Relaxed structures: GaAl3N4

One point defect at a time was put into GaAl3N4: N vacancy (site 1 of 4); Ga-on-Al antisite (site 1 of 3); N interstitial. The perfect cell has 32 atoms. Its lattice was held, and the atoms relaxed.

A neutral N vacancy (site 1 of 4) in GaAl3N4 (Pm), 32-atom cell, spin-polarized, relaxed in PBEsol (VASP):
31
Lattice="-5.04 0 -5.4174 5.0466 0 -5.4174 -5.0433 -6.2597 0" pbc="T T T"
N -4.417 -4.709 -9.901
N -1.894 -3.13 -9.066
Al -0.004 0 -9.003
N -4.48 -3.162 -7.226
Ga -2.521 -3.156 -7.227
N 0.563 -3.098 -7.226
Ga -2.501 0 -7.225
Ga 2.468 0 -7.237
N -6.968 -4.676 -6.279
Al -5.077 -4.725 -6.316
N -1.853 -4.692 -6.282
Al 0.028 -4.696 -6.309
Al -5.016 -1.564 -6.309
N -1.925 -1.584 -6.279
Al -0.034 -1.534 -6.316
Al -7.558 -4.702 -4.493
N -4.414 -4.693 -4.532
Al -2.508 -4.69 -4.528
N -4.42 -1.551 -4.483
Al -2.515 -1.558 -4.493
N 0.63 -1.566 -4.532
Al 2.535 -1.569 -4.528
N -1.857 0 -3.673
N 3.135 0 -3.657
Al -5.041 -3.127 -3.624
N -1.898 -3.13 -3.649
Al 0.003 -3.133 -3.624
Al 0.027 0 -3.627
Ga -2.524 -3.104 -1.81
N 0.581 0 -1.812
N -1.856 -1.568 -0.865

A neutral Ga-on-Al antisite (site 1 of 3) in GaAl3N4 (Pm), 32-atom cell, relaxed in PBEsol (VASP):
32
Lattice="-5.04 0 -5.4174 5.0466 0 -5.4174 -5.0433 -6.2597 0" pbc="T T T"
N -4.472 -4.695 -9.929
N -1.876 -3.096 -9.045
Al 0 -0.006 -9.035
N -4.475 -3.126 -7.227
Ga -2.52 -3.123 -7.221
N 0.568 -3.131 -7.222
Ga -2.521 -0.004 -7.23
N 0.569 -0.004 -7.227
Ga 2.523 -0.007 -7.22
N -6.912 -4.695 -6.324
Al -5.023 -4.695 -6.317
N -1.895 -4.695 -6.288
Al -0.003 -4.695 -6.319
Al -5.034 -1.564 -6.311
N -1.885 -1.56 -6.28
Al 0.009 -1.566 -6.311
Ga -7.567 -4.695 -4.511
N -4.422 -4.695 -4.513
Al -2.516 -4.695 -4.512
N -4.42 -1.562 -4.513
Al -2.519 -1.568 -4.512
N 0.623 -1.568 -4.512
Al 2.525 -1.562 -4.512
N -1.905 -3.129 -3.653
N 3.138 -0.001 -3.652
Al -5.024 -3.127 -3.619
Al -0.003 -3.124 -3.617
N -1.879 -0.034 -3.627
Al 0.019 -0.002 -3.619
N -4.478 -6.259 -1.804
Ga -2.524 -3.126 -1.813
N -1.888 -1.57 -0.862

A neutral N interstitial in GaAl3N4 (Pm), 32-atom cell, spin-polarized, relaxed in PBEsol (VASP):
33
Lattice="-5.04 0 -5.4174 5.0466 0 -5.4174 -5.0433 -6.2597 0" pbc="T T T"
N -4.476 -4.628 -9.876
Al -4.984 -6.249 -9.037
N -1.852 -3.14 -9.026
Ga -7.585 -6.236 -7.211
N -4.535 -6.233 -7.224
Ga -2.541 -3.161 -7.21
N 0.508 -3.164 -7.223
N -4.478 -3.196 -7.132
Ga 2.45 -0.01 -7.132
Al -0.076 -1.569 -6.453
Al -4.956 -1.569 -6.308
N -1.949 -1.569 -6.31
N -6.975 -4.696 -6.22
Al -5.088 -4.733 -6.236
N -1.931 -4.701 -6.219
Al -0.045 -4.664 -6.236
N 1.026 -1.569 -4.973
N -4.479 -4.769 -4.458
Al -2.587 -4.754 -4.464
Al -7.631 -4.642 -4.464
N -4.395 -1.569 -4.492
Al -2.381 -1.569 -4.467
Al 2.803 -1.569 -4.522
N -0.082 -1.569 -4.152
N -1.856 -6.257 -3.609
N -7.103 -6.179 -3.554
N -2.06 -3.218 -3.554
Al -4.988 -3.148 -3.62
Al -5.232 -6.132 -3.415
Al -0.189 -3.265 -3.415
N -4.482 -6.201 -1.714
Ga -2.597 -3.127 -1.715
N -1.785 -1.569 -0.917
